Crystal record: Pt4Au4MgAg7 (R3m)

Pt4Au4MgAg7 was derived from PtAuAg2 (R-3m) by replacing 12.5% of the Ag by Mg in an ordered pattern.

How was it computed?
r2SCAN: meta-GGA DFT (VASP), gave the structure
PBEsol: plane-wave DFT (Quantum ESPRESSO), relaxed for itself
MACE-MPA-0: machine-learned potential, relaxed for itself

Computing times, on virtual CPUs of a shared AMD EPYC server
Method | k-points | One run
r2SCAN (VASP) | 7×7×7 | not given
PBEsol (Quantum ESPRESSO) | 7×7×7 | 8.5 min on 16 CPUs
MACE-MPA-0 | n/a | under 1 s on 1 CPU
One run is the wall time to compute the 16-atom cell from scratch, at fixed geometry with those k-points, plus any analysis of its bands, orbitals and charges, which differs between methods.

In a related crystal, the density of states within 0.4 eV of E_F still moved on a denser k-mesh. The density of states is a broadened average over interpolated bands, and can be 20% or more from the value at the Fermi level itself.

What does the calculation predict?
Property | r2SCAN | PBEsol | MACE-MPA-0
Formation energy (eV/atom) | −0.133 | −0.117 | −0.116
Volume per atom (Å³) | 16.65 | 16.15 | 17.06
Bulk modulus (GPa) | n/a | n/a | 126
Density of states within 0.4 eV of E_F (states/eV per atom) | 0.38 | 0.39 | n/a

It has no band gap in r2SCAN.

What is known of its stability?
At 0 K, MACE-MPA-0 finds no imaginary vibration in a supercell of 64 atoms. Its r2SCAN energy of mixing from PtAuAg2 and PtAuMg2 in the R-3m structure is −19 meV/atom.

Where are the atoms?
data_Pt4Au4MgAg7
_symmetry_space_group_name_H-M 'R3m'
_symmetry_Int_Tables_number 160
_cell_length_a 5.71
_cell_length_b 5.71
_cell_length_c 28.296
_cell_angle_alpha 90
_cell_angle_beta 90
_cell_angle_gamma 120
loop_
_atom_site_label
_atom_site_fract_x
_atom_site_fract_y
_atom_site_fract_z
Mg1 0 0 0.2552
Ag1 0.0003 0.5002 0.2509
Ag2 0 0 0.7489
Ag3 0.1664 0.3328 0.0816
Pt1 0 0 0.9994
Pt2 0.1667 0.3333 0.3321
Au1 0.3313 0.1656 0.1679
Au2 0 0 0.4991